Computed properties of IrW3O8 (Immm)

This crystal was derived from IrO2 (P42/mnm) by replacing 75% of the Ir by W in an ordered pattern.

Method
Our DFT code relaxed the cell in r2SCAN, with our DFT code's soft PAW datasets, plane waves to 500 eV, Gaussian smearing of 0.1 eV. A copy was also relaxed with PBEsol (our DFT code) and TM (VASP).

Computing times, on virtual CPUs of a shared AMD EPYC server
Method | k-points | One run
r2SCAN (our DFT code) | 7×7×7 | 49 s on 1 CPU
PBEsol (our DFT code) | 7×7×7 | 43 s on 1 CPU
TPSS (VASP) | 7×7×7 | not given
TM (VASP) | 7×7×7 | not given
One run is the wall time to compute the 12-atom cell from scratch, at fixed geometry with those k-points, plus any analysis of its bands, orbitals and charges, which differs between methods.

The cell's proportions changed by 24% as it relaxed. A machine-learned potential finds that this structure, once disturbed, distorts and gains at least 5 meV per atom. TM is Tao and Mo's meta-GGA, which comes from an expansion of the density matrix. The density of states is a broadened average over interpolated bands, and can be 20% or more from the value at the Fermi level itself.

Structure
data_IrW3O8
_symmetry_space_group_name_H-M 'Immm'
_symmetry_Int_Tables_number 71
_cell_length_a 5.61
_cell_length_b 6.869
_cell_length_c 6.923
_cell_angle_alpha 90
_cell_angle_beta 90
_cell_angle_gamma 90
loop_
_atom_site_label
_atom_site_fract_x
_atom_site_fract_y
_atom_site_fract_z
O1 0 0 0.2962
O2 0 0.5 0.2188
O3 0.2343 0.2125 0
W1 0 0 0
Ir1 0.5 0 0
W2 0.2254 0.5 0

Properties
Property | Method and value
Formation energy (eV/atom) | r2SCAN gives −1.743, PBEsol gives −1.670, TM gives −1.565
Volume per atom (Å³) | r2SCAN gives 11.12, PBEsol gives 11.01, TM gives 11.28
Bulk modulus (GPa) | PBEsol gives 281
Density of states within 0.4 eV of E_F (states/eV per atom) | r2SCAN gives 0.45, PBEsol gives 0.48, TM gives 0.48
Shear modulus (GPa) | PBEsol gives 102
Debye temperature from elasticity (K) | PBEsol gives 459

It has no band gap in r2SCAN, and the states at the Fermi level are mainly W d and O p. The machine-learned potential MACE-MPA-0 has no result, as it relaxes the crystal to another structure.